Relaxed structures: Cr

Films of Cr with (311) faces were cut to different thicknesses. Each has the bulk's composition, and bare surfaces. The in-plane lattice was held at the bulk's, and all atoms relaxed.

The (311) surface of Cr (Im-3m), 3.8 Å film, spin-polarized, relaxed in PBEsol (doubtful):
9
Lattice="3.9798 0 0 -1.9899 6.5998 0 0 0 16.392" pbc="T T F"
Cr 1.99 2.441 6.829
Cr 1.99 5.231 6.791
Cr 0 6.546 7.548
Cr 0 3.786 7.576
Cr 0 1.2 8.196
Cr 1.99 2.454 8.844
Cr 1.99 5.214 8.816
Cr 0 3.769 9.601
Cr 0 6.559 9.563

The (311) surface of Cr (Im-3m), 4.7 Å film, spin-polarized, relaxed in PBEsol (doubtful):
11
Lattice="3.9798 0 0 -1.9899 6.5998 0 0 0 17.24" pbc="T T F"
Cr 1.99 4.271 6.619
Cr 1.99 1.887 7.029
Cr 0 6.124 7.392
Cr 0 3.668 7.762
Cr 0 1.263 8.172
Cr 1.99 5.4 8.62
Cr 1.99 2.937 9.068
Cr 1.99 0.531 9.478
Cr 0 4.675 9.849
Cr 0 2.313 10.211
Cr 1.99 6.528 10.621

The (311) surface of Cr (Im-3m), 4.7 Å film, spin-polarized, relaxed in r2SCAN (doubtful):
11
Lattice="4.0011 0 0 -2.0005 6.635 0 0 0 17.24" pbc="T T F"
Cr 2.001 4.427 6.171
Cr 2.001 1.883 6.709
Cr 0 6.093 7.227
Cr 0 3.64 7.646
Cr 0 1.215 8.188
Cr 2.001 5.429 8.62
Cr 2.001 3.007 9.052
Cr 2.001 0.582 9.594
Cr 0 4.765 10.014
Cr 0 2.339 10.531
Cr 2.001 6.431 11.069

The (311) surface of Cr (Im-3m), 5.5 Å film, relaxed in PBEsol:
13
Lattice="3.9798 0 0 -1.9899 6.5998 0 0 0 18.088" pbc="T T F"
Cr 1.99 4.461 6.732
Cr 1.99 1.805 7.075
Cr 0 5.97 7.379
Cr 0 3.683 7.772
Cr 0 1.248 8.133
Cr 1.99 5.421 8.633
Cr 1.99 3 9.044
Cr 1.99 0.579 9.455
Cr 0 4.752 9.955
Cr 0 2.316 10.316
Cr 0 0.03 10.709
Cr 1.99 4.195 11.013
Cr 1.99 1.539 11.356

The (311) surface of Cr (Im-3m), 5.5 Å film, relaxed in r2SCAN:
13
Lattice="4.0011 0 0 -2.0005 6.635 0 0 0 18.088" pbc="T T F"
Cr 2.001 4.477 6.716
Cr 2.001 1.813 7.074
Cr 0 5.982 7.369
Cr 0 3.702 7.771
Cr 0 1.253 8.14
Cr 2.001 5.453 8.611
Cr 2.001 3.016 9.044
Cr 2.001 0.579 9.477
Cr 0 4.779 9.948
Cr 0 2.33 10.317
Cr 0 0.05 10.719
Cr 2.001 4.219 11.014
Cr 2.001 1.555 11.372

The (311) surface of Cr (Im-3m), 6.4 Å film, relaxed in PBEsol:
15
Lattice="3.9798 0 0 -1.9899 6.5998 0 0 0 18.9361" pbc="T T F"
Cr 1.99 4.541 6.737
Cr 1.99 1.851 7.055
Cr 0 5.949 7.399
Cr 0 3.68 7.742
Cr 0 1.195 8.106
Cr 1.99 5.421 8.678
Cr 1.99 2.952 8.96
Cr 1.99 0.6 9.468
Cr 0 4.848 9.976
Cr 0 2.379 10.258
Cr 0 0.005 10.83
Cr 1.99 4.12 11.194
Cr 1.99 1.851 11.537
Cr 0 5.949 11.881
Cr 0 3.258 12.199
